Monoclinic Sn3Bi6Sb2As from first principles

Sn3Bi6Sb2As was derived from SnBi2Sb (R-3m) by replacing 33.3% of the Sb by As in an ordered pattern.

The geometry is from r2SCAN (VASP, 450 eV cutoff) under symmetry constraints. Values from PBEsol (VASP) and the machine-learned potential MACE-MPA-0 follow a separate relaxation.

Computing times, on virtual CPUs of a shared Intel Xeon server
Method | k-points | One run
r2SCAN (VASP) | 5×5×5 | not given
r2SCAN (GPAW) | 5×5×5 | 11 min on 8 CPUs
PBEsol (VASP) | 5×5×5 | not given
MACE-MPA-0 | n/a | under 1 s on 1 CPU
One run is the wall time to compute the 12-atom cell from scratch, at fixed geometry with those k-points, plus any analysis of its bands, orbitals and charges, which differs between methods.

A machine-learned potential finds that this structure, once disturbed, distorts and gains at least 6 meV per atom. The density of states is a broadened average over interpolated bands, and can be 20% or more from the value at the Fermi level itself. The k-mesh alone changes the proportions of a cell here by 3.0%, so axial ratios and single lattice constants are uncertain by about that much.

Property | Method and value
Formation energy (eV/atom) | r2SCAN gives 0.112, PBEsol gives 0.049, MACE-MPA-0 gives 0.061
Volume per atom (Å³) | r2SCAN gives 30.87, PBEsol gives 30.05, MACE-MPA-0 gives 31.29
Bulk modulus (GPa) | MACE-MPA-0 gives 45
Density of states within 0.4 eV of E_F (states/eV per atom) | r2SCAN gives 0.52, PBEsol gives 0.54

It has no band gap in r2SCAN.

At 0 K, MACE-MPA-0 finds it unstable, with imaginary vibration at the zone centre (down to 49i cm⁻¹). In r2SCAN it is unstable against its elements.

The crystal is monoclinic (C2/m). Its primitive cell in extended XYZ format, in Å:
12
Lattice="-2.198 -1.269 -7.1704 -6.6807 3.797 0.0268 6.7327 3.8871 -0.0536" pbc="T T T"
Sn 0.1 7.601 -0.027
Sn 2.262 3.857 -0.027
Sn -2.258 3.91 0
As -2.204 1.279 -3.585
Sb 0.074 5.108 -3.612
Sb 2.251 1.338 -3.612
Bi 4.502 2.689 -1.875
Bi -0.056 2.519 -1.793
Bi -4.362 2.494 -1.821
Bi -2.177 3.756 -5.349
Bi -0.045 0.064 -5.349
Bi 2.381 3.926 -5.431